Relaxed structures: WMoGeSi3

One point defect at a time was put into WMoGeSi3: Si vacancy (next to 1 Ge, 1 Mo, 4 Si and 4 W); W-on-Si antisite (next to 4 Ge, 4 Mo, 1 Si and 1 W); Si-on-Ge antisite. The perfect cell has 24 atoms. Its lattice was held, and the atoms relaxed.

WMoGeSi3 (P4mm), relaxed in LDA (GPAW):
{"group": "P4mm", "cell": {"a": 3.207, "c": 7.869}, "sites": [["Ge", "1a", 0, 0, 0.6648], ["Mo", "1a", 0, 0, 0.0021], ["Si", "1a", 0, 0, 0.331], ["Si", "1b", 0.5, 0.5, 0.1658], ["Si", "1b", 0.5, 0.5, 0.8423], ["W", "1b", 0.5, 0.5, 0.4939]]}

A neutral Si vacancy (next to 1 Ge, 1 Mo, 4 Si and 4 W) in WMoGeSi3 (P4mm), 24-atom cell, relaxed in LDA (GPAW):
{"group": "I4mm", "cell": {"a": 6.414, "c": 15.737}, "sites": [["Ge", "2a", 0, 0, 0.1789], ["Ge", "2a", 0, 0, 0.666], ["Ge", "4b", 0, 0.5, 0.1666], ["Mo", "2a", 0, 0, 0.5028], ["Mo", "2a", 0, 0, 0.9995], ["Mo", "4b", 0, 0.5, 0.4985], ["Si", "2a", 0, 0, 0.8385], ["Si", "4b", 0, 0.5, 0.3343], ["Si", "8c", 0.2375, 0.2375, 0.4146], ["Si", "8c", 0.2458, 0.2458, 0.079], ["W", "8c", 0.243, 0.243, 0.7517]]}

A neutral W-on-Si antisite (next to 4 Ge, 4 Mo, 1 Si and 1 W) in WMoGeSi3 (P4mm), 24-atom cell, relaxed in LDA (GPAW):
{"group": "I4mm", "cell": {"a": 6.414, "c": 15.737}, "sites": [["Ge", "8c", 0.2478, 0.2478, 0.9178], ["Mo", "8c", 0.2471, 0.2471, 0.7477], ["Si", "2a", 0, 0, 0.1675], ["Si", "2a", 0, 0, 0.6658], ["Si", "2a", 0, 0, 0.8286], ["Si", "4b", 0, 0.5, 0.1659], ["Si", "4b", 0, 0.5, 0.3302], ["Si", "8c", 0.2498, 0.2498, 0.5845], ["W", "2a", 0, 0, 0.0032], ["W", "2a", 0, 0, 0.3326], ["W", "2a", 0, 0, 0.5012], ["W", "4b", 0, 0.5, 0.0044]]}

A neutral Si-on-Ge antisite in WMoGeSi3 (P4mm), 24-atom cell, relaxed in LDA (GPAW):
{"group": "I4mm", "cell": {"a": 6.414, "c": 15.737}, "sites": [["Ge", "2a", 0, 0, 0.6672], ["Ge", "4b", 0, 0.5, 0.1672], ["Mo", "2a", 0, 0, 0.4993], ["Mo", "2a", 0, 0, 0.9998], ["Mo", "4b", 0, 0.5, 0.4988], ["Si", "2a", 0, 0, 0.1688], ["Si", "2a", 0, 0, 0.3336], ["Si", "2a", 0, 0, 0.834], ["Si", "4b", 0, 0.5, 0.3343], ["Si", "8c", 0.2475, 0.2475, 0.0797], ["Si", "8c", 0.2493, 0.2493, 0.4173], ["W", "8c", 0.2485, 0.2485, 0.2522]]}
